Relaxed structures: CeCo3B2

One point defect at a time was put into CeCo3B2: Co-on-B antisite; Co vacancy; Ce vacancy. The perfect cell has 36 atoms. Its lattice was held, and the atoms relaxed.

A neutral Co-on-B antisite in CeCo3B2 (P6/mmm), 36-atom cell, relaxed in PBEsol:
{"group": "R32", "cell": {"a": 8.616, "c": 17.915}, "sites": [["B", "3a", 0, 0, 0], ["B", "6c", 0, 0, 0.1708], ["B", "6c", 0, 0, 0.3237], ["B", "9d", 0, 0.3109, 0], ["B", "9e", 0, 0.3002, 0.5], ["Ce", "9d", 0, 0.6696, 0], ["Ce", "9e", 0, 0.6698, 0.5], ["Co", "3b", 0, 0, 0.5], ["Co", "18f", 0.0004, 0.1728, 0.7521], ["Co", "18f", 0.0041, 0.1672, 0.0901], ["Co", "18f", 0.0043, 0.1704, 0.599]]}

A neutral Co-on-B antisite in CeCo3B2 (P6/mmm), 36-atom cell, relaxed in r2SCAN:
{"group": "R32", "cell": {"a": 8.699, "c": 17.856}, "sites": [["B", "3b", 0, 0, 0.5], ["B", "6c", 0, 0, 0.1765], ["B", "6c", 0, 0, 0.3297], ["B", "9d", 0, 0.3002, 0], ["B", "9e", 0, 0.3135, 0.5], ["Ce", "9d", 0, 0.6727, 0], ["Ce", "9e", 0, 0.6705, 0.5], ["Co", "3a", 0, 0, 0], ["Co", "18f", 0.0004, 0.1725, 0.2524], ["Co", "18f", 0.004, 0.167, 0.5899], ["Co", "18f", 0.0041, 0.1703, 0.0994]]}

A neutral Co vacancy in CeCo3B2 (P6/mmm), 36-atom cell, relaxed in PBEsol:
{"group": "C2/m", "cell": {"a": 12.938, "b": 8.616, "c": 7.772, "beta": 117.59}, "sites": [["B", "8j", 0.085, 0.1643, 0.9193], ["B", "8j", 0.0852, 0.3332, 0.4162], ["B", "8j", 0.2486, 0.3306, 0.2483], ["Ce", "4i", 0.0833, 0.5, 0.9045], ["Ce", "4i", 0.0838, 0, 0.4142], ["Ce", "4i", 0.2449, 0.5, 0.7471], ["Co", "2a", 0, 0, 0], ["Co", "4e", 0.25, 0.25, 0], ["Co", "4f", 0.25, 0.25, 0.5], ["Co", "4i", 0.1672, 0.5, 0.33], ["Co", "4i", 0.1691, 0, 0.8297], ["Co", "8j", 0.0806, 0.2524, 0.6629], ["Co", "8j", 0.0822, 0.2498, 0.1659]]}

A neutral Co vacancy in CeCo3B2 (P6/mmm), 36-atom cell, relaxed in r2SCAN:
{"group": "C2/m", "cell": {"a": 12.92, "b": 8.699, "c": 7.788, "beta": 116.97}, "sites": [["B", "8j", 0.0847, 0.1647, 0.9188], ["B", "8j", 0.085, 0.3323, 0.4152], ["B", "8j", 0.2486, 0.3311, 0.2482], ["Ce", "4i", 0.0825, 0.5, 0.9033], ["Ce", "4i", 0.0828, 0, 0.4145], ["Ce", "4i", 0.2441, 0.5, 0.7464], ["Co", "2a", 0, 0, 0], ["Co", "4e", 0.25, 0.25, 0], ["Co", "4f", 0.25, 0.25, 0.5], ["Co", "4i", 0.1674, 0.5, 0.3298], ["Co", "4i", 0.1695, 0, 0.8309], ["Co", "8j", 0.081, 0.2515, 0.6627], ["Co", "8j", 0.0826, 0.2496, 0.1655]]}

A neutral Ce vacancy in CeCo3B2 (P6/mmm), 36-atom cell, relaxed in PBEsol:
{"group": "P-1", "cell": {"a": 7.772, "b": 7.772, "c": 7.772, "alpha": 67.32, "beta": 67.32, "gamma": 67.32}, "sites": [["B", "2i", 0.0025, 0.3853, 0.1144], ["B", "2i", 0.113, 0.887, 0.0032], ["B", "2i", 0.1343, 0.507, 0.3689], ["B", "2i", 0.3336, 0.6718, 0.502], ["B", "2i", 0.3632, 0.0062, 0.1398], ["B", "2i", 0.4983, 0.8272, 0.6677], ["Ce", "1e", 0.5, 0.5, 0], ["Ce", "2i", 0.1502, 0.1386, 0.6288], ["Ce", "2i", 0.3388, 0.3273, 0.8171], ["Co", "2i", 0.088, 0.5992, 0.6053], ["Co", "2i", 0.0939, 0.6073, 0.1015], ["Co", "2i", 0.0969, 0.105, 0.1016], ["Co", "2i", 0.249, 0.7419, 0.7525], ["Co", "2i", 0.2495, 0.7583, 0.2559], ["Co", "2i", 0.2563, 0.257, 0.2325], ["Co", "2i", 0.3931, 0.9095, 0.9107], ["Co", "2i", 0.4053, 0.4159, 0.4205], ["Co", "2i", 0.4232, 0.9152, 0.4072]]}
